Relaxed structures: Cu2InScO4

In Cu2InScO4, one In atom in 4 was replaced by Si or Cd. All runs used one cell of 32 atoms, in which the atoms and the lattice relaxed.

Cu2InScO4 (P2/m), relaxed in PBEsol (Quantum ESPRESSO):
{"group": "P2/m", "cell": {"a": 5.648, "b": 3.248, "c": 5.997, "beta": 107.84}, "sites": [["Cu", "1a", 0, 0, 0], ["Cu", "1e", 0.5, 0.5, 0], ["In", "1g", 0.5, 0, 0.5], ["O", "2m", 0.0984, 0, 0.3191], ["O", "2n", 0.3863, 0.5, 0.6821], ["Sc", "1f", 0, 0.5, 0.5]]}

Si substituting for In in Cu2InScO4 (P2/m), 1 in 4, relaxed in PBEsol (Quantum ESPRESSO):
{"group": "C2/m", "cell": {"a": 11.049, "b": 12.773, "c": 6.748, "beta": 122.33}, "sites": [["Cu", "2a", 0, 0, 0], ["Cu", "2b", 0, 0.5, 0], ["Cu", "4g", 0, 0.2447, 0], ["Cu", "8j", 0.2305, 0.1075, 0.9941], ["In", "2d", 0, 0.5, 0.5], ["In", "4h", 0, 0.2486, 0.5], ["O", "4i", 0.0853, 0, 0.3277], ["O", "4i", 0.1163, 0.5, 0.3187], ["O", "8j", 0.1145, 0.2514, 0.3183], ["O", "8j", 0.1264, 0.1029, 0.67], ["O", "8j", 0.153, 0.3752, 0.6883], ["Sc", "8j", 0.2442, 0.1235, 0.4997], ["Si", "2c", 0, 0, 0.5]]}

Cd substituting for In in Cu2InScO4 (P2/m), 1 in 4, relaxed in PBEsol (Quantum ESPRESSO):
{"group": "C2/m", "cell": {"a": 11.301, "b": 12.991, "c": 6.883, "beta": 123.64}, "sites": [["Cd", "2c", 0, 0, 0.5], ["Cu", "2a", 0, 0, 0], ["Cu", "2b", 0, 0.5, 0], ["Cu", "4g", 0, 0.2513, 0], ["Cu", "8j", 0.2448, 0.3696, 0.9977], ["In", "2d", 0, 0.5, 0.5], ["In", "4h", 0, 0.2492, 0.5], ["O", "4i", 0.1087, 0.5, 0.3165], ["O", "4i", 0.1198, 0, 0.3125], ["O", "8j", 0.1089, 0.25, 0.3168], ["O", "8j", 0.1468, 0.3749, 0.682], ["O", "8j", 0.1558, 0.1317, 0.6885], ["Sc", "8j", 0.2487, 0.1245, 0.4993]]}
